Relaxed structures: WMo3Te8

One point defect at a time was put into WMo3Te8: W-on-Mo antisite (site 2 of 2); Te vacancy (site 1 of 4); Te vacancy (site 4 of 4). The perfect cell has 36 atoms. Its lattice was held, and the atoms relaxed.

A neutral Te vacancy (site 1 of 4) in WMo3Te8 (P-6m2), 36-atom cell, spin-polarized, relaxed in rVV10:
35
Lattice="0 6.2323 0 -5.3973 -3.1162 0 0 0 28.46" pbc="T T T"
Te -1.812 -1.036 1.991
Te -0.013 2.08 1.99
Te -1.824 1.048 5.311
Te -3.612 4.144 5.311
Te -0.002 4.165 5.311
Mo -1.813 -1.036 7.126
Mo -3.612 2.08 7.148
Mo -0.013 2.08 7.126
Te -3.612 -2.069 8.956
Te -1.808 1.039 8.956
Te -0.018 4.155 8.956
Te -1.813 -1.036 12.365
Te -3.612 2.081 12.363
Te -0.014 2.081 12.365
Mo -3.612 -2.075 14.187
Mo -1.814 1.043 14.187
Mo -0.013 4.159 14.187
Te -1.813 -1.036 16.009
Te -3.612 2.081 16.012
Te -0.014 2.081 16.009
Te -3.612 -2.069 19.418
Te -1.808 1.039 19.418
Te -0.018 4.155 19.418
Mo -1.813 -1.036 21.248
Mo -3.612 2.08 21.227
Mo -0.013 2.08 21.248
Te -1.824 1.048 23.064
Te -3.612 4.144 23.064
Te -0.002 4.165 23.064
Te -1.812 -1.036 26.384
Te -0.013 2.08 26.384
W -3.611 -1.484 28.417
W -1.301 0.746 28.417
Te -3.611 2.08 28.417
W -0.525 3.862 28.417
